Relaxed structures: TmCd

In TmCd, every Tm atom was replaced by Ca, Sc, Ag or Gd. Each began in the structure of TmCd, and the atoms and the lattice relaxed within its symmetry.

GdCd (Pm-3m), held on the lattice of TmCd, spin-polarized, relaxed in PBEsol (VASP):
{"group": "Pm-3m", "cell": {"a": 3.698}, "sites": [["Cd", "1a", 0, 0, 0], ["Gd", "1b", 0.5, 0.5, 0.5]]}
